Tetragonal CaSbNO2 from first principles

CaSbNO2 was derived from CaTaNO2 (I4/mcm) by replacing Ta by Sb.

We optimised the atoms and lattice with plane-wave r2SCAN in VASP, keeping the symmetry. We then ran the hybrid HSE06 (VASP) on the result. For comparison we relaxed it with PBEsol (VASP).

Computing times, on virtual CPUs of a shared Intel Xeon server
Method | k-points | One run
r2SCAN (VASP) | 8×8×8 | not given
r2SCAN (GPAW) | 8×8×8 | 19 min on 8 CPUs
PBEsol (VASP) | 8×8×8 | not given
LAK (VASP) | 8×8×8 | not given
HSE06 (VASP) | 8×8×8 | not given
sX-LDA (VASP) | 3×3×3 | not given
One run is the wall time to compute the 10-atom cell from scratch, at fixed geometry with those k-points, plus any analysis of its bands, orbitals and charges, which differs between methods. HSE06 (VASP) takes its exact exchange from every second k-point along each axis. Semilocal runs correct the energies, forces and stresses of sX-LDA (VASP) for a coarse k-mesh, and a single run's time leaves them out.

A machine-learned potential finds that this structure, once disturbed, distorts and gains at least 59 meV per atom. Spin-orbit coupling is left out of the properties listed below, though the crystal holds Sb.

Band gap (eV): r2SCAN gives 0.16, HSE06 gives 0.91, PBEsol gives 0.00
Formation energy (eV/atom): r2SCAN gives −1.565, PBEsol gives −1.450
Volume per atom (Å³): r2SCAN gives 12.15, PBEsol gives 12.19

The r2SCAN gap is so narrow that the bands may be crossed or inverted. In GPAW, r2SCAN gives a band gap of 0.37 eV. sX-LDA typically makes a semiconductor's gap 0.5 eV too narrow. The hybrid sX-LDA in the program VASP disagrees on the band gap, giving 1.24 eV. GAM in the program VASP disagrees on the formation energy, giving −1.047 eV/atom.

At 0 K, the machine-learned potential PET-OMat-S finds it unstable, with imaginary vibration at the zone centre (down to 190i cm⁻¹).

The crystal is tetragonal (I4/mcm). Its primitive cell in extended XYZ format, in Å:
10
Lattice="-2.7596 2.7596 3.9875 2.7596 -2.7596 3.9875 2.7596 2.7596 -3.9875" pbc="T T T"
N 0 0 1.994
N 0 0 5.981
O 0.99 3.75 0
O 1.77 -0.99 3.987
O 1.77 0.99 0
O 0.99 1.77 3.987
Ca 0 2.76 1.994
Ca 2.76 0 1.994
Sb 0 0 0
Sb 0 0 3.987